Relaxed structures: InGaAlP3

In InGaAlP3, one In atom in 8 was replaced by Hg or Tl. All runs used one cell of 48 atoms, in which the atoms and the lattice relaxed.

InGaAlP3 (P21), relaxed in r2SCAN:
{"group": "P2_1", "cell": {"a": 3.949, "b": 6.512, "c": 10.471, "beta": 100.83}, "sites": [["Al", "2a", 0.2216, 0.5004, 0.4432], ["Ga", "2a", 0.4439, 0.9991, 0.8875], ["In", "2a", 0.1119, 0.9983, 0.2235], ["P", "2a", 0.1113, 0.6064, 0.223], ["P", "2a", 0.2288, 0.1338, 0.4574], ["P", "2a", 0.4502, 0.637, 0.901]]}

InGaAlP3 (P21), relaxed in PBEsol:
{"group": "P2_1", "cell": {"a": 3.939, "b": 6.489, "c": 10.435, "beta": 100.82}, "sites": [["Al", "2a", 0.2215, 0.5004, 0.4432], ["Ga", "2a", 0.444, 0.9993, 0.8876], ["In", "2a", 0.1121, 0.9983, 0.2236], ["P", "2a", 0.1109, 0.6068, 0.2226], ["P", "2a", 0.2288, 0.1335, 0.4572], ["P", "2a", 0.4498, 0.6368, 0.9006]]}

InGaAlP3 (started in P21), relaxed in HSE06:
{"group": "Cmc2_1", "cell": {"a": 3.953, "b": 20.575, "c": 6.51}, "sites": [["Al", "4a", 0, 0.2216, 0.5007], ["Ga", "4a", 0, 0.4437, 0.999], ["In", "4a", 0, 0.1119, 0.9986], ["P", "4a", 0, 0.1116, 0.607], ["P", "4a", 0, 0.2287, 0.1338], ["P", "4a", 0, 0.4502, 0.6359]]}

Hg substituting for In in InGaAlP3 (P21), 1 in 8, relaxed in r2SCAN:
48
Lattice="-7.8503 0.0056 6.5297 -7.8492 -0.0065 -6.5284 5.8868 -10.2953 -0.01" pbc="T T T"
Ga 0.008 -9.159 -3.273
Ga -3.923 -9.137 -3.28
Al -5.871 -5.735 -3.261
Al -1.979 -5.728 -3.263
Hg -3.918 -2.365 -3.349
In -7.802 -2.306 -3.283
P -5.892 -8.007 -2.567
P -1.957 -8 -2.572
P -7.844 -4.706 -2.389
P -3.929 -4.727 -2.378
P -9.794 -1.017 -2.375
P -5.845 -1.016 -2.349
In -9.807 -7.991 -0.015
In -5.889 -7.993 -0.013
In -1.968 -7.991 -0.021
In 1.961 -7.983 -0.022
Al -11.774 -4.554 -0.013
Al -7.853 -4.563 -0.001
Al -3.926 -4.57 -0.017
Al 0.002 -4.562 -0.001
Ga -13.722 -1.162 -0.017
Ga -9.827 -1.158 -0.017
Ga -5.89 -1.146 -0.009
Ga -1.961 -1.142 -0.011
P -11.773 -2.304 0.673
P -7.858 -2.296 0.697
P -3.925 -2.3 0.696
P 0.005 -2.295 0.696
P -7.849 -9.288 0.897
P -3.926 -9.284 0.897
P -0.001 -9.272 0.895
P 3.923 -9.27 0.896
P -9.816 -5.59 0.875
P -5.891 -5.59 0.875
P -1.961 -5.591 0.874
P 1.966 -5.586 0.875
Ga -0.005 -9.135 3.247
In -7.9 -2.295 3.247
In -3.924 -2.304 3.242
Ga -3.926 -9.143 3.258
Al -5.896 -5.721 3.257
Al -1.958 -5.723 3.257
P -5.889 -7.985 3.956
P -1.961 -7.988 3.961
P -7.859 -4.695 4.14
P -3.926 -4.706 4.129
P -9.855 -1.001 4.178
P -5.904 -1.013 4.154

Hg substituting for In in InGaAlP3 (P21), 1 in 8, relaxed in PBEsol:
48
Lattice="-7.8309 0.0064 6.5026 -7.83 -0.0048 -6.5015 5.8739 -10.2591 -0.0093" pbc="T T T"
Ga -3.912 -9.104 -3.263
Ga 0.008 -9.13 -3.255
Hg -3.908 -2.357 -3.329
In -7.784 -2.293 -3.267
Al -5.856 -5.713 -3.245
Al -1.974 -5.707 -3.247
P -5.876 -7.979 -2.554
P -1.95 -7.976 -2.56
P -7.823 -4.683 -2.382
P -3.918 -4.696 -2.374
P -9.773 -1.016 -2.366
P -5.821 -1.024 -2.348
In -9.782 -7.959 -0.015
In -5.873 -7.962 -0.013
In -1.962 -7.961 -0.022
In 1.957 -7.953 -0.023
Al -3.916 -4.55 -0.017
Al -11.745 -4.533 -0.011
Al -7.834 -4.543 0
Al 0.003 -4.544 0
Ga -13.688 -1.155 -0.014
Ga -9.804 -1.151 -0.014
Ga -5.877 -1.14 -0.012
Ga -1.955 -1.137 -0.014
P -11.744 -2.289 0.684
P -7.838 -2.28 0.697
P -3.915 -2.286 0.694
P 0.005 -2.281 0.696
P -7.829 -9.249 0.893
P -3.915 -9.245 0.893
P 0 -9.235 0.888
P 3.914 -9.234 0.89
P -9.791 -5.57 0.87
P -5.875 -5.571 0.868
P -1.956 -5.572 0.867
P 1.962 -5.569 0.87
Ga -3.914 -9.114 3.248
Ga -0.002 -9.105 3.236
Al -5.881 -5.701 3.245
Al -1.952 -5.704 3.245
In -7.878 -2.285 3.235
In -3.914 -2.297 3.227
P -5.873 -7.962 3.94
P -1.954 -7.964 3.946
P -7.838 -4.674 4.121
P -3.915 -4.686 4.111
P -5.886 -1.015 4.136
P -9.837 -1.008 4.153

Hg substituting for In in InGaAlP3 (P21), 1 in 8, relaxed in HSE06:
48
Lattice="-7.8493 0.002 6.5257 -7.8484 -0.0087 -6.5245 5.8823 -10.3123 -0.0089" pbc="T T T"
Ga -3.925 -9.156 -3.276
Ga 0.003 -9.176 -3.27
Al -5.871 -5.752 -3.255
Al -1.982 -5.745 -3.257
Hg -3.921 -2.383 -3.34
In -7.801 -2.323 -3.279
P -5.896 -8.022 -2.56
P -1.959 -8.014 -2.566
P -7.844 -4.718 -2.389
P -3.929 -4.74 -2.378
P -9.794 -1.028 -2.38
P -5.844 -1.024 -2.355
In -9.809 -7.999 -0.012
In -5.891 -8 -0.01
In -1.97 -7.997 -0.02
In 1.958 -7.988 -0.019
Al -11.775 -4.564 -0.011
Al -7.856 -4.572 0
Al -3.927 -4.577 -0.017
Al 0 -4.569 0.001
Ga -13.721 -1.164 -0.016
Ga -9.828 -1.159 -0.016
Ga -5.889 -1.146 -0.009
Ga -1.962 -1.141 -0.01
P -11.772 -2.317 0.678
P -7.858 -2.305 0.699
P -3.924 -2.309 0.7
P 0.006 -2.302 0.698
P -7.85 -9.301 0.89
P -3.928 -9.294 0.89
P -0.004 -9.282 0.888
P 3.921 -9.279 0.889
P -9.817 -5.603 0.875
P -5.892 -5.601 0.873
P -1.963 -5.6 0.873
P 1.964 -5.596 0.875
Ga -0.007 -9.155 3.247
In -7.901 -2.317 3.245
In -3.925 -2.32 3.243
Ga -3.929 -9.162 3.257
Al -5.896 -5.737 3.257
Al -1.959 -5.738 3.257
P -5.892 -8 3.958
P -1.964 -8 3.963
P -7.86 -4.71 4.137
P -3.928 -4.717 4.126
P -5.908 -1.024 4.145
P -9.855 -1.011 4.169

Tl substituting for In in InGaAlP3 (P21), 1 in 8, relaxed in r2SCAN:
48
Lattice="-7.9015 0.0031 6.5177 -7.9015 0.0023 -6.5178 5.9296 -10.2954 -0.0007" pbc="T T T"
Ga -3.948 -9.131 -3.265
Ga 0.002 -9.133 -3.265
Al -5.928 -5.736 -3.256
Al -1.972 -5.735 -3.256
In -7.902 -2.298 -3.271
Tl -3.948 -2.301 -3.284
P -5.926 -8 -2.563
P -1.971 -7.997 -2.564
P -7.898 -4.703 -2.386
P -3.95 -4.746 -2.372
P -9.876 -1.013 -2.373
P -5.952 -1 -2.35
In -9.873 -7.99 -0.009
In -5.925 -7.992 -0.01
In -1.974 -7.992 -0.011
In 1.977 -7.994 -0.011
Al -11.851 -4.566 -0.007
Al -7.901 -4.559 0.003
Al -3.95 -4.565 0.009
Al 0.002 -4.562 0.003
Ga -13.833 -1.15 -0.015
Ga -9.872 -1.15 -0.015
Ga -5.928 -1.153 0.004
Ga -1.973 -1.154 0.004
P -11.852 -2.293 0.645
P -7.905 -2.294 0.696
P -3.951 -2.295 0.691
P 0.002 -2.297 0.695
P -7.899 -9.274 0.894
P -3.949 -9.274 0.894
P 0.001 -9.271 0.895
P 3.953 -9.272 0.895
P -9.876 -5.582 0.873
P -5.928 -5.585 0.874
P -1.971 -5.586 0.874
P 1.977 -5.586 0.873
In -7.899 -2.3 3.247
In -3.949 -2.298 3.246
Ga -3.943 -9.126 3.253
Ga 0.002 -9.135 3.253
Al -5.927 -5.731 3.261
Al -1.97 -5.729 3.261
P -5.923 -7.995 3.953
P -1.968 -7.991 3.955
P -7.901 -4.705 4.132
P -3.949 -4.709 4.124
P -5.925 -1.016 4.145
P -9.846 -0.995 4.168

Tl substituting for In in InGaAlP3 (P21), 1 in 8, relaxed in PBEsol:
48
Lattice="-7.8823 0.0042 6.4943 -7.8823 0.0034 -6.4943 5.9166 -10.2605 -0.0007" pbc="T T T"
Ga -3.937 -9.099 -3.252
Ga 0.003 -9.102 -3.251
In -7.883 -2.291 -3.26
Tl -3.938 -2.295 -3.271
Al -5.913 -5.716 -3.245
Al -1.966 -5.715 -3.245
P -5.91 -7.975 -2.552
P -1.965 -7.973 -2.553
P -7.878 -4.684 -2.379
P -3.94 -4.726 -2.366
P -9.851 -1.012 -2.365
P -5.936 -1.002 -2.343
In -9.848 -7.959 -0.009
In -5.909 -7.961 -0.01
In -1.969 -7.962 -0.011
In 1.973 -7.964 -0.011
Al -11.821 -4.548 -0.007
Al -7.881 -4.542 0.002
Al -3.939 -4.547 0.01
Al 0.003 -4.546 0.002
Ga -13.799 -1.143 -0.013
Ga -9.848 -1.144 -0.013
Ga -5.914 -1.148 0.006
Ga -1.968 -1.149 0.006
P -11.824 -2.279 0.647
P -7.885 -2.281 0.695
P -3.941 -2.282 0.692
P 0.002 -2.285 0.695
P -7.879 -9.236 0.889
P -3.939 -9.236 0.889
P 0.002 -9.234 0.891
P 3.944 -9.235 0.891
P -9.851 -5.563 0.867
P -5.913 -5.566 0.869
P -1.966 -5.568 0.869
P 1.973 -5.569 0.867
Ga -3.932 -9.095 3.243
Ga 0.003 -9.104 3.243
Al -5.912 -5.711 3.249
Al -1.964 -5.709 3.249
In -7.878 -2.293 3.235
In -3.939 -2.292 3.235
P -5.907 -7.971 3.941
P -1.962 -7.967 3.943
P -7.88 -4.686 4.115
P -3.938 -4.691 4.106
P -5.91 -1.016 4.129
P -9.822 -0.997 4.151

Tl substituting for In in InGaAlP3 (P21), 1 in 8, relaxed in HSE06:
48
Lattice="-7.9095 0.0002 6.5148 -7.9095 -0.0005 -6.5148 5.9319 -10.2944 -0.0006" pbc="T T T"
Ga -3.955 -9.133 -3.265
Ga -0.002 -9.133 -3.264
Al -5.935 -5.738 -3.253
Al -1.976 -5.736 -3.253
In -7.912 -2.305 -3.268
Tl -3.954 -2.308 -3.278
P -5.935 -8 -2.558
P -1.978 -7.997 -2.559
P -7.908 -4.706 -2.385
P -3.956 -4.742 -2.373
P -9.888 -1.024 -2.378
P -5.956 -1.012 -2.358
In -9.886 -7.99 -0.008
In -5.933 -7.991 -0.009
In -1.978 -7.989 -0.009
In 1.977 -7.99 -0.009
Al -11.864 -4.57 -0.004
Al -7.91 -4.563 0.005
Al -3.955 -4.566 0.011
Al 0 -4.563 0.005
Ga -13.846 -1.157 -0.015
Ga -9.883 -1.156 -0.014
Ga -5.934 -1.157 0.002
Ga -1.975 -1.157 0.001
P -11.864 -2.299 0.657
P -7.912 -2.299 0.699
P -3.955 -2.299 0.695
P 0.002 -2.299 0.699
P -7.909 -9.27 0.886
P -3.955 -9.269 0.886
P -0.001 -9.265 0.888
P 3.955 -9.265 0.887
P -9.887 -5.586 0.872
P -5.935 -5.588 0.874
P -1.975 -5.587 0.874
P 1.978 -5.586 0.872
In -7.908 -2.307 3.247
In -3.955 -2.305 3.247
Ga -3.952 -9.129 3.251
Ga -0.002 -9.135 3.25
Al -5.934 -5.733 3.262
Al -1.974 -5.73 3.262
P -5.933 -7.997 3.955
P -1.975 -7.992 3.957
P -7.91 -4.708 4.13
P -3.955 -4.71 4.123
P -5.932 -1.025 4.137
P -9.862 -1.01 4.156
